Relaxed structures: SrCaAu2Sn2

In SrCaAu2Sn2, every Sn atom was replaced by Al, Si, In or Pb. Each began in the structure of SrCaAu2Sn2, and the atoms and the lattice relaxed within its symmetry.

SrCaAu2Sn2 (P-3m1), relaxed in r2SCAN (VASP):
{"group": "P-3m1", "cell": {"a": 4.81, "c": 7.656}, "sites": [["Au", "2d", "1/3", "2/3", 0.297], ["Ca", "1b", 0, 0, 0.5], ["Sn", "2d", "1/3", "2/3", 0.7164], ["Sr", "1a", 0, 0, 0]]}

SrCaAu2Sn2 (P-3m1), relaxed in OFR2 (VASP):
{"group": "P-3m1", "cell": {"a": 4.774, "c": 7.547}, "sites": [["Au", "2d", "1/3", "2/3", 0.2971], ["Ca", "1b", 0, 0, 0.5], ["Sn", "2d", "1/3", "2/3", 0.7177], ["Sr", "1a", 0, 0, 0]]}

SrCaAu2Al2 (P-3m1), unstable to distortion according to a learned potential, relaxed in r2SCAN (VASP):
{"group": "P-3m1", "cell": {"a": 4.557, "c": 7.907}, "sites": [["Al", "2d", "1/3", "2/3", 0.7146], ["Au", "2d", "1/3", "2/3", 0.2842], ["Ca", "1b", 0, 0, 0.5], ["Sr", "1a", 0, 0, 0]]}

SrCaAu2Al2 (P-3m1), unstable to distortion according to a learned potential, relaxed in PBEsol (GPAW):
{"group": "P-3m1", "cell": {"a": 4.575, "c": 7.622}, "sites": [["Al", "2d", "1/3", "2/3", 0.7088], ["Au", "2d", "1/3", "2/3", 0.2887], ["Ca", "1b", 0, 0, 0.5], ["Sr", "1a", 0, 0, 0]]}

SrCaAu2Al2 (P-3m1), unstable to distortion according to a learned potential, relaxed in OFR2 (VASP):
{"group": "P-3m1", "cell": {"a": 4.54, "c": 7.761}, "sites": [["Al", "2d", "1/3", "2/3", 0.7141], ["Au", "2d", "1/3", "2/3", 0.2851], ["Ca", "1b", 0, 0, 0.5], ["Sr", "1a", 0, 0, 0]]}

SrCaAu2Si2 (P-3m1), relaxed in PBEsol (GPAW):
{"group": "P-3m1", "cell": {"a": 4.234, "c": 8.838}, "sites": [["Au", "2d", "1/3", "2/3", 0.2642], ["Ca", "1b", 0, 0, 0.5], ["Si", "2d", "1/3", "2/3", 0.7402], ["Sr", "1a", 0, 0, 0]]}

SrCaAu2Si2 (P-3m1), relaxed in OFR2 (VASP):
{"group": "P-3m1", "cell": {"a": 4.217, "c": 8.884}, "sites": [["Au", "2d", "1/3", "2/3", 0.2641], ["Ca", "1b", 0, 0, 0.5], ["Si", "2d", "1/3", "2/3", 0.7408], ["Sr", "1a", 0, 0, 0]]}

SrCaAu2In2 (P-3m1), relaxed in PBEsol (GPAW):
{"group": "P-3m1", "cell": {"a": 4.813, "c": 7.417}, "sites": [["Au", "2d", "1/3", "2/3", 0.2866], ["Ca", "1b", 0, 0, 0.5], ["In", "2d", "1/3", "2/3", 0.7139], ["Sr", "1a", 0, 0, 0]]}

SrCaAu2In2 (P-3m1), relaxed in OFR2 (VASP):
{"group": "P-3m1", "cell": {"a": 4.804, "c": 7.489}, "sites": [["Au", "2d", "1/3", "2/3", 0.2867], ["Ca", "1b", 0, 0, 0.5], ["In", "2d", "1/3", "2/3", 0.7154], ["Sr", "1a", 0, 0, 0]]}

SrCaAu2Pb2 (P-3m1), relaxed in PBEsol (GPAW):
{"group": "P-3m1", "cell": {"a": 4.891, "c": 7.499}, "sites": [["Au", "2d", "1/3", "2/3", 0.2954], ["Ca", "1b", 0, 0, 0.5], ["Pb", "2d", "1/3", "2/3", 0.7229], ["Sr", "1a", 0, 0, 0]]}

SrCaAu2Pb2 (P-3m1), relaxed in OFR2 (VASP):
{"group": "P-3m1", "cell": {"a": 4.884, "c": 7.528}, "sites": [["Au", "2d", "1/3", "2/3", 0.2958], ["Ca", "1b", 0, 0, 0.5], ["Pb", "2d", "1/3", "2/3", 0.7232], ["Sr", "1a", 0, 0, 0]]}

SrCaAu2Pb2 (P-3m1), held on the lattice of SrCaAu2Sn2, relaxed in r2SCAN (VASP):
{"group": "P-3m1", "cell": {"a": 4.81, "c": 7.656}, "sites": [["Au", "2d", "1/3", "2/3", 0.2943], ["Ca", "1b", 0, 0, 0.5], ["Pb", "2d", "1/3", "2/3", 0.7244], ["Sr", "1a", 0, 0, 0]]}

SrCaAu2Pb2 (P-3m1), held on the lattice of SrCaAu2Sn2, relaxed in PBEsol (GPAW):
{"group": "P-3m1", "cell": {"a": 4.78, "c": 7.495}, "sites": [["Au", "2d", "1/3", "2/3", 0.2937], ["Ca", "1b", 0, 0, 0.5], ["Pb", "2d", "1/3", "2/3", 0.7253], ["Sr", "1a", 0, 0, 0]]}

SrCaAu2Pb2 (P-3m1), held on the lattice of SrCaAu2Sn2, relaxed in OFR2 (VASP):
{"group": "P-3m1", "cell": {"a": 4.774, "c": 7.547}, "sites": [["Au", "2d", "1/3", "2/3", 0.2944], ["Ca", "1b", 0, 0, 0.5], ["Pb", "2d", "1/3", "2/3", 0.7254], ["Sr", "1a", 0, 0, 0]]}
